Relaxed structures: H2CdO2

Biaxial strain was applied to a sheet of H2CdO2 in its plane. Positive strain is tensile. Only the atoms relaxed in the strained cells.

A sheet of H2CdO2, relaxed in PBEsol (VASP):
5
Lattice="-1.7583 3.0455 0 -1.7583 -3.0455 0 0 0 17.1658" pbc="T T F"
H -1.758 1.015 6.52
O -1.758 1.015 7.492
Cd 0 0 8.583
O -1.758 -1.015 9.674
H -1.758 -1.015 10.646

A sheet of H2CdO2, -2% biaxial strain in its plane, relaxed in PBEsol (VASP):
5
Lattice="-1.7231 2.9845 0 -1.7231 -2.9845 0 0 0 17.1658" pbc="T T F"
H -1.723 0.995 6.484
O -1.723 0.995 7.456
Cd 0 0 8.583
O -1.723 -0.995 9.71
H -1.723 -0.995 10.682

A sheet of H2CdO2, -2% biaxial strain in its plane, relaxed in r2SCAN (VASP):
5
Lattice="-1.7248 2.9874 0 -1.7248 -2.9874 0 0 0 17.1658" pbc="T T F"
H -1.725 0.996 6.479
O -1.725 0.996 7.441
Cd 0 0 8.583
O -1.725 -0.996 9.725
H -1.725 -0.996 10.687

A sheet of H2CdO2, -1% biaxial strain in its plane, relaxed in PBEsol (VASP):
5
Lattice="-1.7407 3.015 0 -1.7407 -3.015 0 0 0 17.1658" pbc="T T F"
H -1.741 1.005 6.502
O -1.741 1.005 7.474
Cd 0 0 8.583
O -1.741 -1.005 9.692
H -1.741 -1.005 10.664

A sheet of H2CdO2, -1% biaxial strain in its plane, relaxed in r2SCAN (VASP):
5
Lattice="-1.7424 3.0179 0 -1.7424 -3.0179 0 0 0 17.1658" pbc="T T F"
H -1.742 1.006 6.496
O -1.742 1.006 7.459
Cd 0 0 8.583
O -1.742 -1.006 9.707
H -1.742 -1.006 10.67

A sheet of H2CdO2, +1% biaxial strain in its plane, relaxed in PBEsol (VASP):
5
Lattice="-1.7759 3.0759 0 -1.7759 -3.0759 0 0 0 17.1658" pbc="T T F"
H -1.776 1.025 6.537
O -1.776 1.025 7.509
Cd 0 0 8.583
O -1.776 -1.025 9.656
H -1.776 -1.025 10.629

A sheet of H2CdO2, +1% biaxial strain in its plane, relaxed in r2SCAN (VASP):
5
Lattice="-1.7776 3.0789 0 -1.7776 -3.0789 0 0 0 17.1658" pbc="T T F"
H -1.778 1.026 6.53
O -1.778 1.026 7.493
Cd 0 0 8.583
O -1.778 -1.026 9.673
H -1.778 -1.026 10.636

A sheet of H2CdO2, +2% biaxial strain in its plane, relaxed in PBEsol (VASP):
5
Lattice="-1.7935 3.1064 0 -1.7935 -3.1064 0 0 0 17.1658" pbc="T T F"
H -1.793 1.035 6.553
O -1.793 1.035 7.526
Cd 0 0 8.583
O -1.793 -1.035 9.639
H -1.793 -1.035 10.612

A sheet of H2CdO2, +2% biaxial strain in its plane, relaxed in r2SCAN (VASP):
5
Lattice="-1.7952 3.1093 0 -1.7952 -3.1093 0 0 0 17.1658" pbc="T T F"
H -1.795 1.036 6.547
O -1.795 1.036 7.51
Cd 0 0 8.583
O -1.795 -1.036 9.655
H -1.795 -1.036 10.619
